Relaxed structures: In5P4As

In In5P4As, every In atom was replaced by Al or Ga. Each began in the structure of In5P4As, and the atoms and the lattice relaxed within its symmetry.

In5P4As (I-4), relaxed in PBEsol (our DFT code):
{"group": "I-4", "cell": {"a": 9.357, "c": 5.919}, "sites": [["As", "2c", 0, 0.5, 0.25], ["In", "2a", 0, 0, 0], ["In", "8g", 0.1022, 0.7039, 0.5072], ["P", "8g", 0.0999, 0.1983, 0.7499]]}

In5P4As (I-4), relaxed in PBE+D3 (SIESTA):
{"group": "I-4", "cell": {"a": 9.481, "c": 5.997}, "sites": [["As", "2c", 0, 0.5, 0.25], ["In", "2a", 0, 0, 0], ["In", "8g", 0.1023, 0.704, 0.5075], ["P", "8g", 0.0999, 0.1982, 0.7499]]}

Ga5P4As (I-4), relaxed in PBEsol (our DFT code):
{"group": "I-4", "cell": {"a": 8.666, "c": 5.481}, "sites": [["As", "2c", 0, 0.5, 0.25], ["Ga", "2a", 0, 0, 0], ["Ga", "8g", 0.1025, 0.7045, 0.508], ["P", "8g", 0.0999, 0.1982, 0.7499]]}

Ga5P4As (I-4), relaxed in PBE+D3 (SIESTA):
{"group": "I-4", "cell": {"a": 8.785, "c": 5.557}, "sites": [["As", "2c", 0, 0.5, 0.25], ["Ga", "2a", 0, 0, 0], ["Ga", "8g", 0.1026, 0.7048, 0.5085], ["P", "8g", 0.0999, 0.1981, 0.7499]]}
